Relaxed structures from a DFT study of Be on Si's site in GeSi (F-43m)

They can include metastable forms and reference structures, such as a clean host or a free molecule. Learned potentials proposed many of the starting structures, and made any amorphous part.

A periodic cell (BeGe27Si26, charge -2), relaxed in r2SCAN:
54
Lattice="-8.3202 0 8.3202 0 8.3202 8.3202 -8.3202 8.3202 0" pbc="T T T"
Ge -5.545 2.776 2.773
Ge -8.328 5.56 2.783
Ge -11.079 8.306 2.781
Si -6.899 6.978 4.12
Si -9.692 9.739 4.144
Si -4.157 4.184 4.161
Ge -2.771 2.773 5.544
Ge -5.569 5.563 5.534
Ge -8.326 8.307 5.531
Ge -8.312 2.766 5.582
Ge -13.856 8.307 5.563
Si -9.692 6.917 6.943
Si -4.147 6.94 6.918
Si -12.488 9.741 6.947
Si -6.934 9.71 6.919
Si -9.706 12.502 6.93
Si -6.873 4.137 6.96
Ge -11.058 2.766 8.324
Ge -8.308 5.507 8.327
Ge -13.854 5.56 8.309
Ge -11.102 8.306 8.31
Ge -5.542 8.318 8.316
Ge -8.318 11.096 8.318
Ge -11.082 13.883 8.338
Ge -13.931 10.988 8.397
Ge -16.508 8.421 8.452
Si -6.929 6.927 9.708
Si -12.514 6.978 9.736
Si -9.716 9.711 9.704
Si -4.146 9.71 9.71
Be -15.26 9.786 9.697
Si -12.497 12.46 9.655
Si -6.931 12.503 9.706
Si -9.67 15.294 9.676
Si -9.679 4.139 9.761
Ge -14.002 8.434 10.951
Ge -16.564 10.989 11.022
Ge -11.103 5.563 11.069
Ge -8.32 8.319 11.096
Ge -11.12 11.087 11.093
Ge -13.868 13.829 11.088
Si -12.525 9.655 12.432
Si -9.717 6.939 12.49
Si -6.927 9.71 12.494
Si -15.302 12.46 12.456
Si -9.697 12.457 12.479
Si -12.485 15.238 12.475
Ge -13.866 11.088 13.834
Ge -11.093 8.358 13.864
Ge -11.09 13.845 13.869
Ge -16.618 13.881 13.874
Si -9.659 9.653 15.299
Si -12.48 12.456 15.259
Si -15.284 15.294 15.289

A periodic cell (BeGe64Si63, charge -2), relaxed in r2SCAN:
128
Lattice="-11.0936 0 11.0936 0 11.0936 11.0936 -11.0936 11.0936 0" pbc="T T T"
Ge -5.541 2.772 2.775
Ge -8.319 5.553 2.774
Ge -11.092 8.339 2.773
Ge -13.842 11.093 2.773
Si -9.671 9.736 4.128
Si -12.447 12.516 4.128
Si -4.15 4.162 4.162
Si -6.929 6.941 4.163
Ge -5.547 5.544 5.546
Ge -13.866 8.319 5.546
Ge -8.333 8.329 5.538
Ge -11.092 11.094 5.524
Ge -13.857 13.852 5.538
Ge -8.317 2.772 5.553
Ge -11.096 5.546 5.55
Ge -16.637 11.088 5.551
Si -6.93 4.162 6.942
Si -9.7 6.933 6.933
Si -4.159 6.933 6.934
Si -12.472 9.712 6.926
Si -6.93 9.703 6.926
Si -15.253 12.486 6.933
Si -9.709 12.479 6.922
Si -12.483 15.257 6.923
Ge -11.091 2.768 8.344
Ge -13.865 5.543 8.322
Ge -8.333 5.54 8.329
Ge -16.64 8.319 8.321
Ge -11.096 8.316 8.319
Ge -5.547 8.322 8.323
Ge -19.414 11.094 8.346
Ge -13.87 11.089 8.317
Ge -8.321 11.092 8.313
Ge -16.648 13.852 8.329
Ge -11.097 13.868 8.313
Ge -5.546 13.867 8.32
Ge -13.864 16.639 8.322
Si -9.669 4.128 9.735
Si -12.471 6.922 9.715
Si -6.93 6.927 9.705
Si -15.26 9.712 9.715
Si -9.704 9.703 9.704
Si -4.152 9.705 9.706
Si -18.058 12.517 9.74
Si -12.483 12.48 9.704
Si -6.934 12.477 9.706
Si -15.262 15.258 9.703
Si -9.709 15.254 9.704
Si -12.481 18.036 9.705
Ge -13.844 2.768 11.096
Ge -16.637 5.547 11.091
Ge -11.091 5.519 11.097
Ge -19.413 8.341 11.095
Ge -13.868 8.316 11.091
Ge -8.321 8.314 11.094
Ge -16.663 11.094 11.095
Ge -11.096 11.09 11.091
Ge -5.542 11.094 11.094
Ge -13.873 13.868 11.09
Ge -8.32 13.868 11.095
Ge -16.648 16.634 11.107
Ge -11.095 16.644 11.092
Ge -13.858 19.423 11.109
Ge -22.094 11.188 11.188
Ge -19.508 13.774 11.187
Si -18.056 15.221 12.442
Si -12.447 20.83 12.446
Si -12.45 4.126 12.518
Si -15.253 6.933 12.487
Si -9.707 6.919 12.48
Si -18.059 9.738 12.517
Si -12.482 9.703 12.482
Si -6.931 9.704 12.479
Be -20.799 12.487 12.478
Si -15.263 12.479 12.477
Si -9.707 12.477 12.48
Si -4.148 12.478 12.482
Si -12.482 15.253 12.478
Si -6.93 15.255 12.483
Si -15.253 18.027 12.475
Si -9.707 18.036 12.479
Ge -19.507 11.188 13.775
Ge -22.092 13.771 13.772
Ge -13.858 5.539 13.853
Ge -16.649 8.329 13.853
Ge -11.093 8.313 13.867
Ge -13.874 11.091 13.867
Ge -8.318 11.092 13.869
Ge -16.662 13.863 13.864
Ge -11.093 13.868 13.868
Ge -19.417 16.613 13.863
Ge -13.869 16.641 13.87
Ge -16.64 19.409 13.871
Si -18.055 12.444 15.224
Si -20.838 15.22 15.223
Si -15.26 15.243 15.246
Si -18.035 18.014 15.246
Si -12.473 18.031 15.248
Si -15.246 20.805 15.246
Si -12.482 6.926 15.256
Si -15.261 9.703 15.257
Si -9.708 9.704 15.256
Si -12.48 12.475 15.253
Si -6.929 12.479 15.257
Si -9.703 15.254 15.257
Ge -13.864 8.322 16.64
Ge -16.647 11.106 16.634
Ge -11.091 11.094 16.647
Ge -19.417 13.863 16.617
Ge -13.866 13.867 16.641
Ge -22.173 16.633 16.632
Ge -16.641 16.636 16.639
Ge -19.41 19.41 16.642
Si -12.48 9.704 18.035
Si -15.253 12.475 18.027
Si -9.704 12.478 18.04
Si -18.034 15.243 18.019
Si -12.473 15.243 18.035
Si -20.805 18.026 18.027
Si -15.253 18.023 18.027
Si -18.034 20.805 18.036
Ge -13.86 11.106 19.42
Ge -19.41 16.641 19.411
Ge -22.171 19.423 19.423
Si -12.451 12.441 20.829
Si -15.245 15.243 20.808
Si -18.032 18.032 20.807
Si -20.835 20.831 20.834

A periodic cell (BeGe27Si26, charge -2), relaxed in HSE06:
54
Lattice="-8.3202 0 8.3202 0 8.3202 8.3202 -8.3202 8.3202 0" pbc="T T T"
Ge -5.542 2.775 2.775
Ge -8.326 5.555 2.781
Ge -11.078 8.31 2.782
Si -6.902 6.971 4.124
Si -9.69 9.743 4.144
Si -4.156 4.183 4.16
Ge -2.773 2.771 5.545
Ge -5.564 5.56 5.537
Ge -8.325 8.309 5.53
Ge -8.311 2.765 5.576
Ge -13.856 8.31 5.561
Si -9.695 6.924 6.939
Si -4.149 6.941 6.922
Si -12.491 9.741 6.949
Si -6.936 9.709 6.922
Si -9.706 12.5 6.928
Si -6.88 4.14 6.957
Ge -11.065 2.766 8.325
Ge -8.312 5.513 8.325
Ge -13.857 5.554 8.311
Ge -11.102 8.309 8.312
Ge -5.544 8.318 8.318
Ge -8.319 11.096 8.317
Ge -11.084 13.878 8.335
Ge -16.518 8.412 8.442
Ge -13.932 10.996 8.397
Si -6.93 6.927 9.706
Si -12.511 6.972 9.733
Si -9.712 9.709 9.703
Si -4.148 9.709 9.71
Be -15.258 9.774 9.698
Si -12.498 12.464 9.663
Si -6.931 12.496 9.707
Si -9.676 15.288 9.679
Si -9.682 4.141 9.755
Ge -13.99 8.424 10.964
Ge -16.564 10.995 11.02
Ge -11.1 5.561 11.073
Ge -8.317 8.317 11.095
Ge -11.113 11.088 11.089
Ge -13.867 13.837 11.092
Si -12.518 9.666 12.437
Si -9.715 6.941 12.488
Si -6.926 9.709 12.49
Si -15.297 12.461 12.457
Si -9.698 12.461 12.48
Si -12.481 15.244 12.477
Ge -13.868 11.088 13.841
Ge -11.094 8.352 13.864
Ge -11.088 13.848 13.868
Ge -16.62 13.879 13.872
Si -9.666 9.661 15.294
Si -12.479 12.462 15.257
Si -15.279 15.289 15.284

A periodic cell (BeGe27Si26, charge -1, net moment 1 μB), relaxed in HSE06:
54
Lattice="-8.3202 0 8.3202 0 8.3202 8.3202 -8.3202 8.3202 0" pbc="T T T"
Ge -5.545 2.773 2.772
Ge -8.323 5.557 2.778
Ge -11.079 8.315 2.773
Si -6.902 6.96 4.124
Si -9.683 9.719 4.138
Si -4.16 4.17 4.157
Ge -2.772 2.78 5.545
Ge -5.558 5.564 5.537
Ge -8.317 8.314 5.534
Ge -8.316 2.768 5.57
Ge -13.864 8.315 5.559
Si -9.7 6.923 6.936
Si -4.15 6.936 6.922
Si -6.932 9.706 6.925
Si -9.703 12.488 6.932
Si -6.894 4.141 6.95
Si -12.498 9.719 6.955
Ge -11.07 2.768 8.32
Ge -8.315 5.53 8.322
Ge -13.859 5.557 8.314
Ge -11.101 8.314 8.32
Ge -5.543 8.32 8.317
Ge -8.317 11.095 8.32
Ge -11.084 13.882 8.329
Ge -16.524 8.42 8.435
Ge -13.934 11.031 8.397
Si -9.688 4.141 9.741
Si -6.93 6.927 9.707
Si -12.512 6.96 9.733
Si -9.71 9.705 9.706
Si -4.151 9.705 9.706
Be -15.259 9.75 9.698
Si -12.492 12.463 9.677
Si -6.931 12.488 9.706
Si -9.675 15.276 9.678
Ge -13.985 8.431 10.971
Ge -16.562 11.03 11.02
Ge -11.101 5.564 11.079
Ge -8.318 8.319 11.095
Ge -11.107 11.091 11.094
Ge -13.864 13.854 11.095
Si -12.515 9.664 12.441
Si -9.715 6.936 12.487
Si -6.93 9.706 12.488
Si -15.283 12.461 12.464
Si -9.699 12.461 12.481
Si -12.477 15.244 12.482
Ge -13.863 11.09 13.847
Ge -11.094 8.354 13.863
Ge -16.627 13.883 13.872
Ge -11.088 13.854 13.869
Si -9.67 9.658 15.289
Si -12.478 12.462 15.256
Si -15.28 15.276 15.284

A periodic cell (BeGe27Si26, charge -2), relaxed in DD-RSH-CAM:
54
Lattice="-8.3202 0 8.3202 0 8.3202 8.3202 -8.3202 8.3202 0" pbc="T T T"
Ge -5.545 2.776 2.773
Ge -8.328 5.56 2.783
Ge -11.079 8.306 2.781
Si -6.899 6.978 4.12
Si -9.692 9.739 4.144
Si -4.157 4.184 4.161
Ge -2.771 2.773 5.544
Ge -5.569 5.563 5.534
Ge -8.326 8.307 5.531
Ge -8.312 2.766 5.582
Ge -13.856 8.307 5.563
Si -9.692 6.917 6.943
Si -4.147 6.94 6.918
Si -12.488 9.741 6.947
Si -6.934 9.71 6.919
Si -9.706 12.502 6.93
Si -6.873 4.137 6.96
Ge -11.058 2.766 8.324
Ge -8.308 5.507 8.327
Ge -13.854 5.56 8.309
Ge -11.102 8.306 8.31
Ge -5.542 8.318 8.316
Ge -8.318 11.096 8.318
Ge -11.082 13.883 8.338
Ge -13.931 10.988 8.397
Ge -16.508 8.421 8.452
Si -6.929 6.927 9.708
Si -12.514 6.978 9.736
Si -9.716 9.711 9.704
Si -4.146 9.71 9.71
Be -15.26 9.786 9.697
Si -12.497 12.46 9.655
Si -6.931 12.503 9.706
Si -9.67 15.294 9.676
Si -9.679 4.139 9.761
Ge -14.002 8.434 10.951
Ge -16.564 10.989 11.022
Ge -11.103 5.563 11.069
Ge -8.32 8.319 11.096
Ge -11.12 11.087 11.093
Ge -13.868 13.829 11.088
Si -12.525 9.655 12.432
Si -9.717 6.939 12.49
Si -6.927 9.71 12.494
Si -15.302 12.46 12.456
Si -9.697 12.457 12.479
Si -12.485 15.238 12.475
Ge -13.866 11.088 13.834
Ge -11.093 8.358 13.864
Ge -11.09 13.845 13.869
Ge -16.618 13.881 13.874
Si -9.659 9.653 15.299
Si -12.48 12.456 15.259
Si -15.284 15.294 15.289

A periodic cell (BeGe27Si26, charge -1, net moment 1 μB), relaxed in DD-RSH-CAM:
54
Lattice="-8.3202 0 8.3202 0 8.3202 8.3202 -8.3202 8.3202 0" pbc="T T T"
Ge -5.545 2.773 2.772
Ge -8.324 5.558 2.779
Ge -11.079 8.314 2.774
Si -6.9 6.962 4.122
Si -9.685 9.721 4.14
Si -4.16 4.17 4.157
Ge -2.772 2.78 5.545
Ge -5.559 5.564 5.536
Ge -8.318 8.312 5.533
Ge -8.316 2.768 5.573
Ge -13.863 8.314 5.56
Si -9.699 6.922 6.936
Si -4.149 6.936 6.921
Si -6.932 9.706 6.924
Si -9.703 12.489 6.932
Si -6.891 4.14 6.951
Si -12.496 9.72 6.954
Ge -11.067 2.768 8.32
Ge -8.314 5.527 8.322
Ge -13.858 5.558 8.313
Ge -11.101 8.313 8.319
Ge -5.543 8.32 8.317
Ge -8.316 11.094 8.32
Ge -11.084 13.883 8.329
Ge -16.52 8.422 8.439
Ge -13.933 11.027 8.397
Si -9.688 4.141 9.744
Si -6.93 6.926 9.707
Si -12.513 6.963 9.735
Si -9.711 9.706 9.706
Si -4.15 9.705 9.706
Be -15.259 9.756 9.697
Si -12.492 12.463 9.674
Si -6.931 12.49 9.706
Si -9.674 15.278 9.677
Ge -13.989 8.435 10.966
Ge -16.563 11.027 11.021
Ge -11.102 5.565 11.078
Ge -8.318 8.319 11.096
Ge -11.11 11.091 11.094
Ge -13.864 13.851 11.095
Si -12.517 9.661 12.438
Si -9.716 6.936 12.488
Si -6.93 9.706 12.489
Si -15.286 12.461 12.463
Si -9.698 12.459 12.481
Si -12.477 15.243 12.481
Ge -13.863 11.09 13.845
Ge -11.094 8.357 13.863
Ge -16.626 13.883 13.872
Ge -11.088 13.853 13.869
Si -9.668 9.655 15.291
Si -12.478 12.46 15.256
Si -15.281 15.278 15.285
